Relaxed structures: BaCo2Ge2

Films of BaCo2Ge2 with (100) faces were cut to different thicknesses. Each has the bulk's composition, and bare surfaces. The in-plane lattice was held at the bulk's, and all atoms relaxed.

The (100) surface of BaCo2Ge2 (I4/mmm), 4.0 Å film, spin-polarized, relaxed in PBEsol:
10
Lattice="11.9762 0 0 0 3.9621 0 0 0 14.981" pbc="T T F"
Ge 2.788 1.981 5.817
Ge 9.188 1.981 5.817
Co 3.025 0 6.844
Co 8.951 0 6.844
Ba 0 0 7.52
Ba 5.988 1.981 7.461
Co 2.963 1.981 8.137
Co 9.013 1.981 8.137
Ge 3.2 0 9.164
Ge 8.776 0 9.164

The (100) surface of BaCo2Ge2 (I4/mmm), 5.9 Å film, relaxed in PBEsol:
15
Lattice="11.9762 0 0 0 3.9621 0 0 0 16.9621" pbc="T T F"
Ba 5.988 1.981 6.199
Ge 2.379 1.981 6.383
Ge 9.597 1.981 6.383
Co 2.921 0 7.164
Co 9.055 0 7.164
Ba 0 0 8.481
Ge 4.748 0 8.481
Ge 7.228 0 8.481
Co 3.48 1.981 8.481
Co 8.497 1.981 8.481
Co 2.921 0 9.798
Co 9.055 0 9.798
Ge 2.379 1.981 10.579
Ge 9.597 1.981 10.579
Ba 5.988 1.981 10.763

The (100) surface of BaCo2Ge2 (I4/mmm), 7.9 Å film, relaxed in PBEsol:
20
Lattice="11.9762 0 0 0 3.9621 0 0 0 18.9431" pbc="T T F"
Ge 2.697 1.981 6.77
Ba 5.988 1.981 6.83
Ge 9.279 1.981 6.77
Ba 0 0 7.178
Co 3.381 0 7.548
Co 8.595 0 7.548
Co 3.558 1.981 9.018
Co 8.418 1.981 9.018
Ge 4.704 0 9.431
Ge 7.272 0 9.431
Ge 1.284 1.981 9.512
Ge 10.692 1.981 9.512
Co 2.43 0 9.926
Co 9.546 0 9.926
Co 2.607 1.981 11.395
Co 9.37 1.981 11.395
Ba 5.988 1.981 11.765
Ba 0 0 12.113
Ge 3.291 0 12.173
Ge 8.685 0 12.173

The (100) surface of BaCo2Ge2 (I4/mmm), 9.9 Å film, relaxed in PBEsol:
25
Lattice="11.9762 0 0 0 3.9621 0 0 0 20.9241" pbc="T T F"
Ge 2.203 1.981 6.282
Ge 9.773 1.981 6.282
Ba 5.988 1.981 6.4
Co 3.002 0 6.786
Co 8.975 0 6.786
Ba 0 0 8.243
Co 3.091 1.981 8.496
Co 8.885 1.981 8.496
Ge 4.302 0 8.581
Ge 7.675 0 8.581
Co 3.001 0 10.462
Co 8.975 0 10.462
Ge 1.843 1.981 10.462
Ba 5.988 1.981 10.462
Ge 10.133 1.981 10.462
Ge 4.302 0 12.344
Ge 7.675 0 12.344
Co 3.091 1.981 12.429
Co 8.885 1.981 12.429
Ba 0 0 12.681
Co 3.002 0 14.138
Co 8.975 0 14.138
Ba 5.988 1.981 14.524
Ge 2.203 1.981 14.642
Ge 9.773 1.981 14.642
